Crystal record: MnRh2O4 (Fd-3m)

The starting structure is Materials Project mp-554354.

Method
VASP relaxed the atoms and the lattice in PBE+U, with PBE PAW potentials (O, Mn_pv, Rh_pv), a 520 eV cutoff, Gaussian smearing of 0.05 eV, U = 3.9 eV on Mn d and 5×5×5 k-points along the computed cell's own vectors. r2SCAN was run once at that geometry, with no U, from the same starting spins. The spins are collinear and spin–orbit coupling is left out, so no moment has an orbital part. An atom's moment is the part within a sphere round it, so the atoms' moments needn't add up to the cell's. In a test, such moments on V to Ni lay typically 0.2 to 0.4 μB from measured ordered moments. In a test, a search of spin orders like the one below ended with antiparallel spins for three in four known antiferromagnets, and with parallel ones for seven in eight ferromagnets.

Computing times, on virtual CPUs of a shared Intel Xeon server
Method | k-points | Work | Runs | Total CPU time
PBE+U (VASP) | 5×5×5 | 1 cell of 14 atoms, relaxed | 7 | 1.7 h
r2SCAN (VASP) | 5×5×5 | 1 cell of 14 atoms, fixed geometry | 1 | 7.6 min
A total includes any relaxation, mostly from another method's geometry, and further runs for band edges, spin states, other properties or references, whose cells and meshes can differ.

The PBE+U formation energy is against the pure elements, each relaxed by the same method but with no U on Mn. It includes the fitted corrections of Wang et al. (2021) that the Materials Project uses: −0.687 eV for each O and −1.668 eV for each Mn. In a test on known compounds, such values lay typically 0.05 eV per atom from measured enthalpies, and over 0.18 in one case of ten. It doesn't show whether the crystal is stable against other compounds.

Results
Property | Method and value
Net spin moment of the 14-atom cell | PBE+U gives 0.00 μB, r2SCAN gives 0.00 μB
Formation energy | PBE+U gives −1.413 eV/atom
Volume | PBE+U gives 11.86 Å³ per atom

In PBE+U the state given has antiparallel spins that cancel, and a gap at the computed k-points. Its spins started with sizes of 5 μB on Mn. The crystal was first relaxed from a start with parallel spins, and two other patterns of signs were then tried at that geometry. The lower lay 10 meV per atom of Mn below the first state, so it was relaxed in its turn and is the one given. The first had parallel spins, with a net moment of 10.00 μB for this cell. So small a difference leaves the true order open. The relaxation kept the symmetry of the atoms and their starting spins. Any distortions of under 0.02 Å were then averaged out.

Structure
The crystal is cubic (Fd-3m). Its 14-atom cell in extended XYZ format, in Å:
14
Lattice="0 4.3627 4.3627 4.3627 0 4.3627 4.3627 4.3627 0" pbc="T T T"
O 5.335 3.39 5.335
O 3.39 3.39 3.39
O 5.335 5.335 3.39
O 5.572 5.572 7.516
O 5.572 7.516 5.572
O 3.39 5.335 5.335
O 7.516 7.516 7.516
O 7.516 5.572 5.572
Mn 0 0 0
Mn 2.181 2.181 2.181
Rh 3.272 3.272 5.453
Rh 5.453 5.453 5.453
Rh 3.272 5.453 3.272
Rh 5.453 3.272 3.272

Spin moments in μB, in the same order of atoms:
PBE+U: 0.00 0.00 0.00 0.00 0.00 0.00 0.00 0.00 4.56 −4.56 0.00 0.00 0.00 0.00
r2SCAN: 0.00 0.00 0.00 0.00 0.00 0.00 0.00 0.00 4.43 −4.43 0.00 0.00 0.00 0.00

Experiment
The measured lattice constant a is 8.613 Å (quoted by Brik et al., 2014), while PBE+U gives 8.725 Å.